Tetragonal SeTeO6 from first principles

SeTeO6 was modelled from WMoO6 (Cmm2; itself made from WO3 by substitution) by replacing Mo by Te, then replacing W by Se.

Method
r2SCAN: meta-GGA DFT (VASP), gave the structure
PBEsol: plane-wave DFT (VASP), relaxed for itself
SevenNet-0: machine-learned potential, relaxed for itself

Computing times, on virtual CPUs of a shared Intel Xeon server
Method | k-points | One run
r2SCAN (VASP) | 7×7×9 | not given
r2SCAN (GPAW) | 7×7×9 | 3.2 min on 6 CPUs
PBEsol (VASP) | 7×7×9 | not given
MS2 (VASP) | 7×7×9 | not given
HSE06 (VASP) | 4×4×5 | not given
SevenNet-0 | n/a | under 1 s on 1 CPU
One run is the wall time to compute the 8-atom cell from scratch, at fixed geometry with those k-points, plus any analysis of its bands, orbitals and charges, which differs between methods.

A machine-learned potential finds that this structure, once disturbed, distorts and gains at least 195 meV per atom. The density of states is a broadened average over interpolated bands, and can be 20% or more from the value at the Fermi level itself.

Structure
data_SeTeO6
_symmetry_space_group_name_H-M 'P4mm'
_symmetry_Int_Tables_number 99
_cell_length_a 5.151
_cell_length_b 5.151
_cell_length_c 3.843
_cell_angle_alpha 90
_cell_angle_beta 90
_cell_angle_gamma 90
loop_
_atom_site_label
_atom_site_fract_x
_atom_site_fract_y
_atom_site_fract_z
O1 0 0 0.5026
O2 0.5 0.5 0.4941
O3 0.2395 0.2395 0.0235
Te1 0.5 0.5 0.9878
Se1 0 0 0.9217

Properties
Formation energy (eV/atom): r2SCAN gives −0.354, PBEsol gives −0.385
Volume per atom (Å³): r2SCAN gives 12.75, PBEsol gives 13.18, SevenNet-0 gives 13.40
Bulk modulus (GPa): SevenNet-0 gives 103
Density of states at E_F (states/eV per atom): r2SCAN gives 0.38, PBEsol gives 0.45

It has no band gap in r2SCAN, and the states at the Fermi level are mainly O p.

Stability
At 0 K, SevenNet-0 finds it unstable, with imaginary vibration at the zone centre (down to 158i cm⁻¹).